Relaxed structures: Sr4SSe3

Films of Sr4SSe3 were cut with (010) or (110) faces. Each has the bulk's composition, and bare surfaces. Indices refer to the conventional cell of the ordered crystal (P2/c). On the cubic axes of the simpler crystal in which S and Se aren't told apart, (010) is of the type {110} and (110) is of the type {210}. The in-plane lattice was held at the bulk's, and all atoms relaxed.

The (010) surface of Sr4SSe3 (P2/c), 8.7 Å film, relaxed in HSE06:
16
Lattice="7.6072 0.0001 0 -2.5374 7.174 0 0 0 19.5023" pbc="T T F"
Se 5.705 0 6.469
Se 0.633 3.587 6.451
Sr 3.2 1.817 6.687
Sr 5.673 5.357 6.687
Sr 6.95 1.836 8.547
Sr 1.924 5.339 8.547
S 4.437 3.587 8.621
Se 1.902 0 8.657
Se 5.705 0 10.845
S 0.633 3.587 10.881
Sr 3.146 1.836 10.955
Sr -1.88 5.339 10.955
Sr -0.604 1.817 12.816
Sr 1.87 5.357 12.816
Se 1.902 0 13.033
Se 4.437 3.587 13.051

The (010) surface of Sr4SSe3 (P2/c), 8.7 Å film, relaxed in PBEsol:
16
Lattice="7.5181 -0.0002 0 -2.508 7.0902 0 0 0 19.5023" pbc="T T F"
Se 5.639 0 6.511
Se 0.626 3.545 6.486
Sr 3.163 1.797 6.71
Sr 5.606 5.293 6.71
Sr 6.87 1.816 8.574
S 4.385 3.545 8.642
Sr 1.899 5.274 8.574
Se 1.88 0 8.671
Se 5.639 0 10.832
Sr 3.111 1.816 10.928
S 0.626 3.545 10.861
Sr -1.86 5.274 10.928
Sr -0.596 1.797 12.792
Sr 1.847 5.293 12.792
Se 1.88 0 12.991
Se 4.385 3.545 13.016

The (010) surface of Sr4SSe3 (P2/c), 8.7 Å film, relaxed in r2SCAN:
16
Lattice="7.6123 0.0002 0 -2.539 7.1786 0 0 0 19.5023" pbc="T T F"
Se 5.709 0 6.472
Se 0.634 3.589 6.453
Sr 3.202 1.819 6.678
Sr 5.678 5.36 6.678
Sr 6.956 1.836 8.553
S 4.44 3.589 8.626
Sr 1.924 5.343 8.553
Se 1.903 0 8.656
Se 5.709 0 10.846
Sr 3.15 1.836 10.949
S 0.634 3.589 10.876
Sr -1.882 5.342 10.949
Sr -0.604 1.819 12.825
Sr 1.871 5.36 12.825
Se 1.903 0 13.03
Se 4.44 3.589 13.049

The (110) surface of Sr4SSe3 (P2/c), 11.0 Å film, relaxed in HSE06:
32
Lattice="7.6072 0 0 -2.5374 11.3444 0 0 0 22.6738" pbc="T T F"
Se 5.862 4.163 6.416
Se 0.748 9.899 6.403
Sr -0.446 6.996 6.567
Sr 4.658 1.33 6.685
Se 1.907 5.953 7.927
S 6.928 0.311 8.036
Sr 0.582 3.095 8.009
Sr 3.091 8.879 7.996
Sr 4.441 4.772 9.103
Se 5.703 7.664 9.139
Sr -0.659 10.552 9.089
S 3.171 1.979 9.157
Sr 5.672 0.862 10.663
Se -0.667 3.702 10.711
Sr 0.605 6.543 10.699
Se 1.853 9.384 10.708
Sr 1.933 2.535 11.975
Se 3.205 5.376 11.963
Sr 4.473 8.216 12.011
Se -1.853 11.039 11.966
Se 4.441 1.414 13.535
S -0.634 7.099 13.516
Sr 5.704 4.305 13.571
Sr 0.659 9.871 13.585
S 3.217 8.767 14.638
Sr 7.054 0.199 14.678
Se 0.631 3.125 14.747
Sr 1.955 5.982 14.665
Sr 5.486 7.748 15.988
Sr 2.983 2.082 16.106
Se 4.283 4.915 16.258
Se -0.748 10.523 16.271

The (110) surface of Sr4SSe3 (P2/c), 11.0 Å film, relaxed in PBEsol:
32
Lattice="7.5181 -0.0001 0 -2.508 11.2123 0 0 0 22.6738" pbc="T T F"
Se 5.781 4.122 6.477
Se 0.724 9.788 6.462
Sr -0.455 6.921 6.616
Sr 4.59 1.32 6.734
Sr 0.578 3.058 8.041
Se 1.882 5.885 7.963
Sr 3.057 8.774 8.026
S 6.846 0.307 8.068
Sr 4.388 4.718 9.139
Sr -0.651 10.428 9.124
S 3.136 1.956 9.192
Se 5.636 7.574 9.172
Sr 5.604 0.853 10.671
Se -0.658 3.658 10.718
Sr 0.596 6.467 10.707
Se 1.832 9.274 10.714
Sr 1.912 2.505 11.966
Se 3.166 5.314 11.956
Sr 4.422 8.119 12.003
Se -1.832 10.91 11.96
Se 4.389 1.398 13.502
Sr 5.638 4.254 13.534
S -0.628 7.016 13.482
Sr 0.651 9.756 13.55
Sr 6.968 0.197 14.648
Sr 1.93 5.914 14.633
S 3.179 8.665 14.606
Se 0.626 3.087 14.711
Sr 5.435 7.652 15.94
Sr 2.962 2.051 16.057
Se 4.245 4.849 16.197
Se -0.724 10.396 16.211

The (110) surface of Sr4SSe3 (P2/c), 11.0 Å film, relaxed in r2SCAN:
32
Lattice="7.6123 0.0001 0 -2.539 11.3515 0 0 0 22.6738" pbc="T T F"
Se 5.858 4.17 6.419
Se 0.741 9.908 6.406
Sr -0.453 7.003 6.56
Sr 4.655 1.334 6.676
Se 1.908 5.957 7.921
S 6.934 0.31 8.029
Sr 0.585 3.097 8.001
Sr 3.096 8.882 7.987
Sr 4.442 4.778 9.109
Se 5.708 7.669 9.143
Sr -0.659 10.557 9.095
S 3.174 1.98 9.164
Sr 5.676 0.863 10.663
Se -0.666 3.703 10.707
Sr 0.606 6.547 10.697
Se 1.857 9.388 10.704
Sr 1.934 2.537 11.977
Se 3.205 5.38 11.967
Sr 4.476 8.221 12.011
Se -1.857 11.047 11.97
Se 4.444 1.415 13.53
S -0.635 7.103 13.51
Sr 5.709 4.306 13.565
Sr 0.659 9.878 13.579
S 3.218 8.774 14.645
Sr 7.055 0.201 14.687
Sr 1.954 5.987 14.673
Se 0.632 3.127 14.753
Sr 5.497 7.75 15.997
Sr 2.992 2.08 16.114
Se 4.294 4.914 16.255
Se -0.741 10.527 16.268
